Computed properties of Ta3TeS (Cmcm)

Ta3TeS was built from Ta3Te2 (I4/mmm) by replacing 50% of the Te by S in an ordered pattern.

How was it computed?
Structure relaxed by r2SCAN+D3(BJ) in the program VASP. Relaxed separately: rev-vdW-DF2 (VASP).

Computing times, on virtual CPUs of a shared Intel Xeon server
Method | k-points | One run
r2SCAN+D3(BJ) (VASP) | 6×6×6 | not given
r2SCAN+D3(BJ) (GPAW) | 6×6×6 | 4.5 min on 8 CPUs
rev-vdW-DF2 (VASP) | 6×6×6 | not given
rMS-RPBEl (VASP) | 6×6×6 | not given
One run is the wall time to compute the 10-atom cell from scratch, at fixed geometry with those k-points, plus any analysis of its bands, orbitals and charges, which differs between methods.

The formation energy's elemental references include the S8 molecule. The density of states is a broadened average over interpolated bands, and can be 20% or more from the value at the Fermi level itself.

Where are the atoms?
The crystal is orthorhombic (Cmcm). Its primitive cell in extended XYZ format, in Å:
10
Lattice="-3.3667 3.3667 0 -3.3513 -3.3513 0 -1.6756 -1.6756 9.1766" pbc="T T T"
S -3.351 -3.351 2.509
S -5.035 -1.668 6.667
Te -3.359 0.008 3.236
Te -1.676 -1.676 5.941
Ta -1.676 -1.676 9.111
Ta -3.359 0.008 0.066
Ta -3.351 -3.351 7.589
Ta -3.359 0.008 7.594
Ta -5.035 -1.668 1.587
Ta -1.676 -1.676 1.582

What is known of its stability?
Its r2SCAN+D3(BJ) energy of mixing from Ta3Te2 and Ta3S2 in the I4/mmm structure is −7 meV/atom.

What does the calculation predict?
Property | Method and value
Formation energy (eV/atom) | r2SCAN+D3(BJ) gives −0.534, rev-vdW-DF2 gives −0.481
Volume per atom (Å³) | r2SCAN+D3(BJ) gives 20.71, rev-vdW-DF2 gives 20.95
Density of states within 0.4 eV of E_F (states/eV per atom) | r2SCAN+D3(BJ) gives 0.57, rev-vdW-DF2 gives 0.62

It has no band gap in r2SCAN+D3(BJ), and the states at the Fermi level are mainly Ta d.